TiAgCl6 (P-1)

This crystal was modelled from TiAgF6 (P-1) by replacing F by Cl.

Method
We optimised the atoms and lattice with plane-wave PBEsol in our DFT code, keeping the symmetry. For comparison we relaxed it with the hybrid HSE06 (our DFT code) and the machine-learned potential SevenNet-l3i5.

Computing times, on virtual CPUs of a shared AMD EPYC server
Method | k-points | One run
PBEsol (our DFT code) | 6×5×5 | 91 s on 1 CPU
mBEEF (VASP) | 6×5×5 | not given
HSE06 (our DFT code) | 3×3×3 | 63 s on 2 CPUs
SevenNet-l3i5 | n/a | under 1 s on 1 CPU
One run is the wall time to compute the 8-atom cell from scratch, at fixed geometry with those k-points, plus any analysis of its bands, orbitals and charges, which differs between methods. Semilocal runs correct the energies, forces and stresses of HSE06 (our DFT code) for a coarse k-mesh, and a single run's time leaves them out.

The cell's proportions changed by 30% as it relaxed. A machine-learned potential finds that this structure, once disturbed, distorts and gains at least 34 meV per atom. The HSE06 k-mesh is coarse, which can put its gap about 0.1 eV off. The spins were started parallel, and another order may lie lower.

Structure
data_TiAgCl6
_symmetry_space_group_name_H-M 'P-1'
_symmetry_Int_Tables_number 2
_cell_length_a 5.619
_cell_length_b 6.518
_cell_length_c 6.792
_cell_angle_alpha 117.82
_cell_angle_beta 108.14
_cell_angle_gamma 93.28
loop_
_atom_site_label
_atom_site_fract_x
_atom_site_fract_y
_atom_site_fract_z
Cl1 0.2996 0.3828 0.2046
Cl2 0.1446 0.3152 0.6592
Cl3 0.3726 0.8683 0.1609
Ti1 0.5 0.5 0
Ag1 0 0 0

Properties
Property | Method and value
Band gap (eV) | PBEsol gives 0.00, HSE06 gives 1.05
Formation energy (eV/atom) | PBEsol gives −1.104, HSE06 gives −1.139, SevenNet-l3i5 gives −1.102
Spin moment per atom (μB) | PBEsol gives 0.12, HSE06 gives 0.12
Volume per atom (Å³) | PBEsol gives 25.36, HSE06 gives 29.37, SevenNet-l3i5 gives 27.90
Bulk modulus (GPa) | SevenNet-l3i5 gives 7

It has no band gap in PBEsol. r2SCAN in our DFT code has no result, as it relaxes the crystal to another structure. The hybrid HISS in our DFT code has no result, as it relaxes the crystal to another structure.

Stability
At 0 K, PBEsol finds almost no stiffness against one strain.